Computed properties of InYO2 (R-3m)

This crystal was derived from InBiO2 (R-3m) by replacing Bi by Sc, then replacing Sc by Y.

r2SCAN: meta-GGA DFT (our DFT code), gave the structure
HSE06: hybrid DFT (our DFT code), relaxed for itself
PBEsol: plane-wave DFT (our DFT code), relaxed for itself
RPA@r2SCAN: random-phase approximation (VASP), at the r2SCAN geometry

Computing times, on virtual CPUs of a shared AMD EPYC server
Method | k-points | One run
r2SCAN (our DFT code) | 12×12×12 | 27 s on 1 CPU
r2SCAN (VASP) | 12×12×12 | not given
PBEsol (our DFT code) | 12×12×12 | 22 s on 1 CPU
SCAN (VASP) | 12×12×12 | not given
r2SCAN-L (VASP) | 12×12×12 | not given
HSE06 (our DFT code) | 10×10×10 | 32 s on 6 CPUs
RPA@r2SCAN (VASP) | n/a | not given
One run is the wall time to compute the 4-atom cell from scratch, at fixed geometry with those k-points, plus any analysis of its bands, orbitals and charges, which differs between methods. The RPA's time for a cell covers about twenty starts of its program, on the primitive cell and several k-meshes, which count as one run.

The RPA's numerical error is about 5 meV per atom in a crystal with a clear gap and 15 in one without, or at times three times that, so it doesn't resolve smaller differences. The Fermi velocity is from interpolated bands, which at times puts it 10 to 20% too low. HSE06 tends to make a metal's bands too wide and its moments too large, so a GGA is often nearer to measurement. The density of states is a broadened average over interpolated bands, and can be 20% or more from the value at the Fermi level itself.

data_InYO2
_symmetry_space_group_name_H-M 'R-3m'
_symmetry_Int_Tables_number 166
_cell_length_a 3.443
_cell_length_b 3.443
_cell_length_c 19.464
_cell_angle_alpha 90
_cell_angle_beta 90
_cell_angle_gamma 120
loop_
_atom_site_label
_atom_site_fract_x
_atom_site_fract_y
_atom_site_fract_z
O1 0 0 0.1137
In1 0 0 0.5
Y1 0 0 0

Property | r2SCAN | HSE06 | PBEsol | RPA@r2SCAN
Formation energy (eV/atom) | −1.828 | −1.652 | −1.682 | −1.863
Volume per atom (Å³) | 16.65 | 16.63 | 16.54 | n/a
Bulk modulus (GPa) | n/a | 112 | 111 | n/a
Density of states at E_F (states/eV per atom) | 0.20 | 0.13 | 0.21 | n/a
Shear modulus (GPa) | n/a | n/a | 37 | n/a
Debye temperature from elasticity (K) | n/a | n/a | 330 | n/a
Highest phonon at Γ (cm⁻¹) | 568 | 575 | 566 | n/a
Mean Fermi velocity (10⁵ m/s) | 5.1 | n/a | 5.3 | n/a

It has no band gap in r2SCAN. It has none in HSE06 either.

At 0 K, r2SCAN finds no imaginary vibration at the zone centre.